Relaxed structures: Ti4NbN5

Biaxial strain was applied to Ti4NbN5 in the (001) plane. Positive strain is tensile. The atoms and the rest of the lattice relaxed, so that the only stress is the imposed one.

Ti4NbN5 (I4/m), -3% biaxial strain in the (001) plane, relaxed in r2SCAN (VASP):
{"group": "I4/m", "cell": {"a": 6.558, "c": 4.337}, "sites": [["N", "2b", 0, 0, 0.5], ["N", "8h", 0.1042, 0.6922, 0], ["Nb", "2a", 0, 0, 0], ["Ti", "8h", 0.1037, 0.6968, 0.5]]}

Ti4NbN5 (I4/m), -3% biaxial strain in the (001) plane, relaxed in PBE (VASP):
{"group": "I4/m", "cell": {"a": 6.572, "c": 4.346}, "sites": [["N", "2b", 0, 0, 0.5], ["N", "8h", 0.1039, 0.6929, 0], ["Nb", "2a", 0, 0, 0], ["Ti", "8h", 0.1028, 0.6971, 0.5]]}

Ti4NbN5 (I4/m), -1.5% biaxial strain in the (001) plane, relaxed in r2SCAN (VASP):
{"group": "I4/m", "cell": {"a": 6.659, "c": 4.31}, "sites": [["N", "2b", 0, 0, 0.5], ["N", "8h", 0.1042, 0.6924, 0], ["Nb", "2a", 0, 0, 0], ["Ti", "8h", 0.1042, 0.6962, 0.5]]}

Ti4NbN5 (I4/m), -1.5% biaxial strain in the (001) plane, relaxed in PBE (VASP):
{"group": "I4/m", "cell": {"a": 6.673, "c": 4.32}, "sites": [["N", "2b", 0, 0, 0.5], ["N", "8h", 0.1039, 0.6932, 0], ["Nb", "2a", 0, 0, 0], ["Ti", "8h", 0.1032, 0.6964, 0.5]]}

Ti4NbN5 (I4/m), +1.5% biaxial strain in the (001) plane, relaxed in r2SCAN (VASP):
{"group": "I4/m", "cell": {"a": 6.862, "c": 4.252}, "sites": [["N", "2b", 0, 0, 0.5], ["N", "8h", 0.104, 0.6923, 0], ["Nb", "2a", 0, 0, 0], ["Ti", "8h", 0.1068, 0.6949, 0.5]]}

Ti4NbN5 (I4/m), +1.5% biaxial strain in the (001) plane, relaxed in PBE (VASP):
{"group": "I4/m", "cell": {"a": 6.877, "c": 4.263}, "sites": [["N", "2b", 0, 0, 0.5], ["N", "8h", 0.1037, 0.6933, 0], ["Nb", "2a", 0, 0, 0], ["Ti", "8h", 0.1053, 0.6952, 0.5]]}

Ti4NbN5 (I4/m), +3% biaxial strain in the (001) plane, relaxed in r2SCAN (VASP):
{"group": "I4/m", "cell": {"a": 6.964, "c": 4.222}, "sites": [["N", "2b", 0, 0, 0.5], ["N", "8h", 0.1039, 0.6927, 0], ["Nb", "2a", 0, 0, 0], ["Ti", "8h", 0.1078, 0.6943, 0.5]]}

Ti4NbN5 (I4/m), +3% biaxial strain in the (001) plane, relaxed in PBE (VASP):
{"group": "I4/m", "cell": {"a": 6.978, "c": 4.231}, "sites": [["N", "2b", 0, 0, 0.5], ["N", "8h", 0.1037, 0.6936, 0], ["Nb", "2a", 0, 0, 0], ["Ti", "8h", 0.1065, 0.6944, 0.5]]}

Ti4NbN5 (I4/m), +3% biaxial strain in the (001) plane, other dimensions held, relaxed in r2SCAN (VASP):
{"group": "I4/m", "cell": {"a": 6.964, "c": 4.282}, "sites": [["N", "2b", 0, 0, 0.5], ["N", "8h", 0.1039, 0.6926, 0], ["Nb", "2a", 0, 0, 0], ["Ti", "8h", 0.108, 0.6943, 0.5]]}

Ti4NbN5 (I4/m), +3% biaxial strain in the (001) plane, other dimensions held, relaxed in PBE (VASP):
{"group": "I4/m", "cell": {"a": 6.978, "c": 4.292}, "sites": [["N", "2b", 0, 0, 0.5], ["N", "8h", 0.1036, 0.6936, 0], ["Nb", "2a", 0, 0, 0], ["Ti", "8h", 0.1065, 0.6946, 0.5]]}
